Relaxed structures: ZrTi2MoSi8

In ZrTi2MoSi8, every Ti atom was replaced by Hf or Ta. Each began in the structure of ZrTi2MoSi8, and the atoms and the lattice relaxed within its symmetry.

ZrHf2MoSi8 (C222), held on the lattice of ZrTi2MoSi8, relaxed in PBE (VASP):
{"group": "C222", "cell": {"a": 8.366, "b": 8.666, "c": 4.839}, "sites": [["Hf", "4k", 0.25, 0.25, 0.2489], ["Mo", "2d", 0, 0, 0.5], ["Si", "4e", 0.1551, 0, 0], ["Si", "4f", 0.1591, 0.5, 0.5], ["Si", "8l", 0.0947, 0.2439, 0.747], ["Zr", "2b", 0, 0.5, 0]]}
